Relaxed structures: MgPd5Zn2

One point defect at a time was put into MgPd5Zn2: Mg vacancy; Zn-on-Mg antisite; Pd vacancy (13-fold site). The perfect cell has 32 atoms. Its lattice was held, and the atoms relaxed.

A neutral Mg vacancy in MgPd5Zn2 (I4/mmm), 32-atom cell, relaxed in r2SCAN:
{"group": "C2/m", "cell": {"a": 11.628, "b": 11.628, "c": 7.491, "beta": 112.84}, "sites": [["Mg", "2b", 0, 0.5, 0], ["Mg", "4e", 0.25, 0.25, 0], ["Pd", "4g", 0, 0.2531, 0], ["Pd", "4i", 0.2468, 0.5, 0.9995], ["Pd", "8j", 0.0557, 0.3747, 0.7255], ["Pd", "8j", 0.0571, 0.1234, 0.7359], ["Pd", "8j", 0.1894, 0.124, 0.2661], ["Pd", "8j", 0.1929, 0.3749, 0.2733], ["Zn", "4i", 0.1233, 0, 0.501], ["Zn", "4i", 0.1282, 0.5, 0.5046], ["Zn", "8j", 0.1255, 0.248, 0.5028]]}

A neutral Mg vacancy in MgPd5Zn2 (I4/mmm), 32-atom cell, relaxed in PBEsol:
{"group": "C2/m", "cell": {"a": 11.54, "b": 11.54, "c": 7.467, "beta": 112.73}, "sites": [["Mg", "2b", 0, 0.5, 0], ["Mg", "4e", 0.25, 0.25, 0], ["Pd", "4g", 0, 0.2531, 0], ["Pd", "4i", 0.2468, 0.5, 0.9992], ["Pd", "8j", 0.0559, 0.3746, 0.7261], ["Pd", "8j", 0.0574, 0.123, 0.7383], ["Pd", "8j", 0.1886, 0.1236, 0.2642], ["Pd", "8j", 0.1928, 0.3749, 0.2724], ["Zn", "4i", 0.123, 0, 0.5009], ["Zn", "4i", 0.1283, 0.5, 0.5044], ["Zn", "8j", 0.1254, 0.2477, 0.5029]]}

A neutral Zn-on-Mg antisite in MgPd5Zn2 (I4/mmm), 32-atom cell, relaxed in r2SCAN:
{"group": "C2/m", "cell": {"a": 11.628, "b": 11.628, "c": 7.491, "beta": 112.84}, "sites": [["Mg", "2b", 0, 0.5, 0], ["Mg", "4e", 0.25, 0.25, 0], ["Pd", "4g", 0, 0.2504, 0], ["Pd", "4i", 0.2496, 0.5, 0.0001], ["Pd", "8j", 0.0561, 0.1237, 0.7323], ["Pd", "8j", 0.0569, 0.3748, 0.7279], ["Pd", "8j", 0.1903, 0.1235, 0.268], ["Pd", "8j", 0.1927, 0.3745, 0.2718], ["Zn", "2a", 0, 0, 0], ["Zn", "4i", 0.1254, 0, 0.5038], ["Zn", "4i", 0.126, 0.5, 0.5014], ["Zn", "8j", 0.1255, 0.2494, 0.5021]]}

A neutral Zn-on-Mg antisite in MgPd5Zn2 (I4/mmm), 32-atom cell, relaxed in PBEsol:
{"group": "C2/m", "cell": {"a": 11.54, "b": 11.54, "c": 7.467, "beta": 112.73}, "sites": [["Mg", "2b", 0, 0.5, 0], ["Mg", "4e", 0.25, 0.25, 0], ["Pd", "4g", 0, 0.2502, 0], ["Pd", "4i", 0.2498, 0.5, 0.0001], ["Pd", "8j", 0.0563, 0.1237, 0.7332], ["Pd", "8j", 0.0571, 0.3748, 0.7288], ["Pd", "8j", 0.1901, 0.1235, 0.2672], ["Pd", "8j", 0.1925, 0.3746, 0.2709], ["Zn", "2a", 0, 0, 0], ["Zn", "4i", 0.1253, 0, 0.5036], ["Zn", "4i", 0.1259, 0.5, 0.5012], ["Zn", "8j", 0.1255, 0.2494, 0.502]]}

A neutral Pd vacancy (13-fold site) in MgPd5Zn2 (I4/mmm), 32-atom cell, relaxed in r2SCAN:
31
Lattice="2.0556 2.0556 6.9038 -8.2224 0 0 0 -8.2224 0" pbc="T T T"
Pd -6.192 -6.171 0.038
Pd -2.029 -6.164 0.041
Mg -0.003 -4.174 0.041
Mg 0.013 -8.156 0.055
Pd -4.109 -6.168 1.889
Pd -6.159 -4.1 1.874
Pd -2.062 -4.103 1.881
Pd -4.11 -2.055 1.87
Pd -0.002 -2.055 1.879
Pd -6.161 -0.01 1.886
Pd -2.063 -0.012 1.876
Zn -6.237 -6.165 3.385
Zn -1.986 -6.168 3.391
Zn -0.001 -4.16 3.408
Zn -0.001 0.045 3.413
Zn -4.108 -4.11 3.465
Zn -6.165 -2.055 3.465
Zn -2.057 -2.057 3.471
Zn -4.112 -0.001 3.47
Pd -4.122 -6.16 5.018
Pd 0.009 -6.162 5.045
Pd -6.177 -4.131 5.019
Pd -2.044 -4.132 5.021
Pd -4.121 -2.061 5.046
Pd 0.009 -2.062 5.025
Pd -6.178 0.021 5.026
Pd -2.045 0.02 5.013
Mg -2.073 -6.164 6.897
Mg -2.051 -2.059 6.886
Pd -4.121 0.006 6.897
Pd 0.008 -0.004 6.9

A neutral Pd vacancy (13-fold site) in MgPd5Zn2 (I4/mmm), 32-atom cell, relaxed in PBEsol:
31
Lattice="2.0401 2.0401 6.887 -8.1603 0 0 0 -8.1603 0" pbc="T T T"
Pd -6.136 -6.126 0.034
Pd -2.022 -6.116 0.039
Mg -0.004 -4.148 0.048
Mg 0.014 -8.089 0.063
Pd -4.079 -6.121 1.884
Pd -6.106 -4.065 1.862
Pd -2.053 -4.067 1.871
Pd -4.08 -2.04 1.858
Pd -0.001 -2.04 1.871
Pd -6.107 -0.015 1.876
Pd -2.054 -0.016 1.865
Zn -6.197 -6.119 3.374
Zn -1.963 -6.122 3.379
Zn 0.001 -4.134 3.395
Zn 0 0.05 3.401
Zn -4.079 -4.077 3.457
Zn -6.118 -2.04 3.458
Zn -2.043 -2.04 3.464
Zn -4.081 -0.003 3.463
Pd -4.093 -6.114 5.006
Pd 0.011 -6.116 5.047
Pd -6.132 -4.1 5.013
Pd -2.027 -4.101 5.009
Pd -4.091 -2.045 5.042
Pd 0.01 -2.046 5.015
Pd -6.132 0.021 5.023
Pd -2.028 0.021 5.006
Mg -2.058 -6.116 6.878
Mg -2.035 -2.045 6.867
Pd -4.091 0.008 6.879
Pd 0.01 -0.006 6.884
